Crystal record: Ti4N2PSb (P-6m2)

The starting structure is a calculated one from the Open Quantum Materials Database.

Structure relaxed by r2SCAN in our DFT code. Relaxed separately: PBEsol (our DFT code).

Computing times, on virtual CPUs of a shared AMD EPYC server
Method | k-points | One run
r2SCAN (our DFT code) | 14×14×3 | 57 s on 1 CPU
PBEsol (our DFT code) | 14×14×3 | 28 s on 1 CPU
r2SCAN+SOC (our DFT code) | 14×14×3 | 1.8 min on 1 CPU
r2SCAN-L (VASP) | 14×14×3 | not given
HSE06 (our DFT code) | 11×11×3 | 69 s on 4 CPUs
HSE12s+SOC (our DFT code) | 11×11×3 | 2.7 min on 16 CPUs
PBEsol+DMFT (w2dynamics) | 18×18×4 | not given
One run is the wall time to compute the 8-atom cell from scratch, at fixed geometry with those k-points, plus any analysis of its bands, orbitals and charges, which differs between methods. DMFT's k-points and times are for primitive cells, which can have fewer atoms, and one run covers its bands and all the iterations of its loop.

The formation energy's elemental references include orthorhombic P. The resistivity is only the part that phonons cause in a perfect, ordered crystal, by the Boltzmann equation with harmonic phonons and no thermal expansion. In tests, half of 74 compounds measured 1.1 to 2 times r2SCAN's value, or 1.2 to 2.1 times PBEsol's, in part from their defects. A quarter measured more, carbides often several times as much, and a few about a third less than was computed. The mean over directions is the inverse of the mean conductivity, and is near a polycrystal's value.

{"space_group": "P-6m2 (No. 187)", "abc_angstrom": [3.202, 3.202, 11.989], "angles": [90, 90, 120], "sites": [["N", "2h", 0.3333, 0.6667, 0.2668], ["P", "1b", 0, 0, 0.5], ["Ti", "2i", 0.6667, 0.3333, 0.3589], ["Ti", "2g", 0, 0, 0.1808], ["Sb", "1e", 0.6667, 0.3333, 0]]}

Property | r2SCAN | PBEsol
Formation energy (eV/atom) | −1.350 | −1.376
Volume per atom (Å³) | 13.30 | 12.97
Resistivity from phonons at 300 K (mean over directions), in μΩ cm | 52.3 | 37.7
Bulk modulus (GPa) | n/a | 180

It has no band gap in r2SCAN, and the states at the Fermi level are mainly Ti d. It has none in HSE06 or HSE12s+SOC either. Dynamical mean-field theory (PBEsol+DMFT in w2dynamics; U = 4.6 eV and J = 0.57 eV on Ti d; a static U of 6 eV on N p and 2 eV on P p and 2 eV on Sb p) describes the paramagnet at 600 K. Such results depend on U and J, and some true Mott insulators stay metals. The paramagnet is a Fermi liquid. It has a mass enhancement of 1.2 and no large unscreened d moment.

At 0 K, r2SCAN finds no imaginary vibration in a supercell of 400 atoms.